Relaxed structures: TaNbPd

In TaNbPd, every Pd atom was replaced by Zn, Ag or Au. Each began in the structure of TaNbPd, and the atoms and the lattice relaxed within its symmetry.

TaNbPd (P4/nmm), relaxed in LDA (VASP):
{"group": "P4/nmm", "origin": 2, "cell": {"a": 3.252, "c": 9.208}, "sites": [["Nb", "2c", 0.25, 0.25, 0.4157], ["Pd", "2c", 0.25, 0.25, 0.0838], ["Ta", "2c", 0.25, 0.25, 0.7668]]}

TaNbPd (P4/nmm), relaxed in SG4 (VASP):
{"group": "P4/nmm", "origin": 2, "cell": {"a": 3.272, "c": 9.289}, "sites": [["Nb", "2c", 0.25, 0.25, 0.4157], ["Pd", "2c", 0.25, 0.25, 0.084], ["Ta", "2c", 0.25, 0.25, 0.7666]]}

TaNbPd (P4/nmm), relaxed in HSE06 (our DFT code):
{"group": "P4/nmm", "origin": 2, "cell": {"a": 3.278, "c": 9.406}, "sites": [["Nb", "2c", 0.25, 0.25, 0.4157], ["Pd", "2c", 0.25, 0.25, 0.086], ["Ta", "2c", 0.25, 0.25, 0.7654]]}

TaNbPd (P4/nmm), relaxed in HSE12 (our DFT code):
{"group": "P4/nmm", "origin": 2, "cell": {"a": 3.272, "c": 9.429}, "sites": [["Nb", "2c", 0.25, 0.25, 0.4155], ["Pd", "2c", 0.25, 0.25, 0.086], ["Ta", "2c", 0.25, 0.25, 0.7656]]}

TaNbPd (P4/nmm), relaxed in AM05 (SIESTA):
{"group": "P4/nmm", "origin": 2, "cell": {"a": 3.269, "c": 9.28}, "sites": [["Nb", "2c", 0.25, 0.25, 0.4153], ["Pd", "2c", 0.25, 0.25, 0.0844], ["Ta", "2c", 0.25, 0.25, 0.7665]]}

TaNbZn (P4/nmm), relaxed in PBEsol (our DFT code):
{"group": "P4/nmm", "origin": 2, "cell": {"a": 3.354, "c": 8.85}, "sites": [["Nb", "2c", 0.25, 0.25, 0.4077], ["Ta", "2c", 0.25, 0.25, 0.7565], ["Zn", "2c", 0.25, 0.25, 0.0757]]}

TaNbZn (P4/nmm), relaxed in SG4 (VASP):
{"group": "P4/nmm", "origin": 2, "cell": {"a": 3.35, "c": 8.892}, "sites": [["Nb", "2c", 0.25, 0.25, 0.4084], ["Ta", "2c", 0.25, 0.25, 0.756], ["Zn", "2c", 0.25, 0.25, 0.0757]]}

TaNbZn (P4/nmm), relaxed in r2SCAN+SOC (our DFT code):
{"group": "P4/nmm", "origin": 2, "cell": {"a": 3.373, "c": 8.943}, "sites": [["Nb", "2c", 0.25, 0.25, 0.408], ["Ta", "2c", 0.25, 0.25, 0.7563], ["Zn", "2c", 0.25, 0.25, 0.076]]}

TaNbZn (P4/nmm), relaxed in HSE06 (our DFT code):
{"group": "P4/nmm", "origin": 2, "cell": {"a": 3.386, "c": 8.991}, "sites": [["Nb", "2c", 0.25, 0.25, 0.408], ["Ta", "2c", 0.25, 0.25, 0.7499], ["Zn", "2c", 0.25, 0.25, 0.0779]]}

TaNbZn (P4/nmm), relaxed in HSE12 (our DFT code):
{"group": "P4/nmm", "origin": 2, "cell": {"a": 3.383, "c": 9.024}, "sites": [["Nb", "2c", 0.25, 0.25, 0.4084], ["Ta", "2c", 0.25, 0.25, 0.7491], ["Zn", "2c", 0.25, 0.25, 0.0783]]}

TaNbAg (P4/nmm), relaxed in PBEsol (our DFT code):
{"group": "P4/nmm", "origin": 2, "cell": {"a": 3.32, "c": 9.399}, "sites": [["Ag", "2c", 0.25, 0.25, 0.0789], ["Nb", "2c", 0.25, 0.25, 0.4152], ["Ta", "2c", 0.25, 0.25, 0.7516]]}

TaNbAg (P4/nmm), relaxed in SG4 (VASP):
{"group": "P4/nmm", "origin": 2, "cell": {"a": 3.319, "c": 9.409}, "sites": [["Ag", "2c", 0.25, 0.25, 0.0786], ["Nb", "2c", 0.25, 0.25, 0.4154], ["Ta", "2c", 0.25, 0.25, 0.7517]]}

TaNbAg (P4/nmm), relaxed in r2SCAN+SOC (our DFT code):
{"group": "P4/nmm", "origin": 2, "cell": {"a": 3.341, "c": 9.494}, "sites": [["Ag", "2c", 0.25, 0.25, 0.0791], ["Nb", "2c", 0.25, 0.25, 0.4152], ["Ta", "2c", 0.25, 0.25, 0.7508]]}

TaNbAg (P4/nmm), relaxed in HSE06 (our DFT code):
{"group": "P4/nmm", "origin": 2, "cell": {"a": 3.343, "c": 9.497}, "sites": [["Ag", "2c", 0.25, 0.25, 0.0797], ["Nb", "2c", 0.25, 0.25, 0.4159], ["Ta", "2c", 0.25, 0.25, 0.7482]]}

TaNbAg (P4/nmm), relaxed in HSE12 (our DFT code):
{"group": "P4/nmm", "origin": 2, "cell": {"a": 3.343, "c": 9.49}, "sites": [["Ag", "2c", 0.25, 0.25, 0.0796], ["Nb", "2c", 0.25, 0.25, 0.416], ["Ta", "2c", 0.25, 0.25, 0.7478]]}

TaNbAu (P4/nmm), relaxed in LDA (VASP):
{"group": "P4/nmm", "origin": 2, "cell": {"a": 3.322, "c": 9.25}, "sites": [["Au", "2c", 0.25, 0.25, 0.0838], ["Nb", "2c", 0.25, 0.25, 0.4152], ["Ta", "2c", 0.25, 0.25, 0.756]]}

TaNbAu (P4/nmm), relaxed in SG4 (VASP):
{"group": "P4/nmm", "origin": 2, "cell": {"a": 3.34, "c": 9.311}, "sites": [["Au", "2c", 0.25, 0.25, 0.0834], ["Nb", "2c", 0.25, 0.25, 0.4152], ["Ta", "2c", 0.25, 0.25, 0.7565]]}

TaNbAu (P4/nmm), relaxed in r2SCAN+SOC (our DFT code):
{"group": "P4/nmm", "origin": 2, "cell": {"a": 3.362, "c": 9.369}, "sites": [["Au", "2c", 0.25, 0.25, 0.084], ["Nb", "2c", 0.25, 0.25, 0.4148], ["Ta", "2c", 0.25, 0.25, 0.7574]]}

TaNbAu (P4/nmm), relaxed in HSE12 (our DFT code):
{"group": "P4/nmm", "origin": 2, "cell": {"a": 3.357, "c": 9.373}, "sites": [["Au", "2c", 0.25, 0.25, 0.0839], ["Nb", "2c", 0.25, 0.25, 0.4157], ["Ta", "2c", 0.25, 0.25, 0.7548]]}

TaNbAu (P4/nmm), relaxed in AM05 (SIESTA):
{"group": "P4/nmm", "origin": 2, "cell": {"a": 3.328, "c": 9.346}, "sites": [["Au", "2c", 0.25, 0.25, 0.0837], ["Nb", "2c", 0.25, 0.25, 0.4154], ["Ta", "2c", 0.25, 0.25, 0.7554]]}

TaNbAu (P4/nmm), held on the lattice of TaNbPd, relaxed in r2SCAN (our DFT code):
{"group": "P4/nmm", "origin": 2, "cell": {"a": 3.289, "c": 9.384}, "sites": [["Au", "2c", 0.25, 0.25, 0.0846], ["Nb", "2c", 0.25, 0.25, 0.416], ["Ta", "2c", 0.25, 0.25, 0.7553]]}

TaNbAu (P4/nmm), held on the lattice of TaNbPd, relaxed in PBEsol (our DFT code):
{"group": "P4/nmm", "origin": 2, "cell": {"a": 3.271, "c": 9.284}, "sites": [["Au", "2c", 0.25, 0.25, 0.0839], ["Nb", "2c", 0.25, 0.25, 0.4162], ["Ta", "2c", 0.25, 0.25, 0.7555]]}

TaNbAu (P4/nmm), held on the lattice of TaNbPd, relaxed in SG4 (VASP):
{"group": "P4/nmm", "origin": 2, "cell": {"a": 3.271, "c": 9.289}, "sites": [["Au", "2c", 0.25, 0.25, 0.0835], ["Nb", "2c", 0.25, 0.25, 0.4161], ["Ta", "2c", 0.25, 0.25, 0.7558]]}

TaNbAu (P4/nmm), held on the lattice of TaNbPd, relaxed in r2SCAN+SOC (our DFT code):
{"group": "P4/nmm", "origin": 2, "cell": {"a": 3.292, "c": 9.361}, "sites": [["Au", "2c", 0.25, 0.25, 0.084], ["Nb", "2c", 0.25, 0.25, 0.4157], ["Ta", "2c", 0.25, 0.25, 0.7566]]}

TaNbAu (P4/nmm), held on the lattice of TaNbPd, relaxed in HSE06 (our DFT code):
{"group": "P4/nmm", "origin": 2, "cell": {"a": 3.278, "c": 9.406}, "sites": [["Au", "2c", 0.25, 0.25, 0.0843], ["Nb", "2c", 0.25, 0.25, 0.4166], ["Ta", "2c", 0.25, 0.25, 0.7543]]}

TaNbAu (P4/nmm), held on the lattice of TaNbPd, relaxed in HSE12 (our DFT code):
{"group": "P4/nmm", "origin": 2, "cell": {"a": 3.272, "c": 9.428}, "sites": [["Au", "2c", 0.25, 0.25, 0.0842], ["Nb", "2c", 0.25, 0.25, 0.4166], ["Ta", "2c", 0.25, 0.25, 0.7543]]}
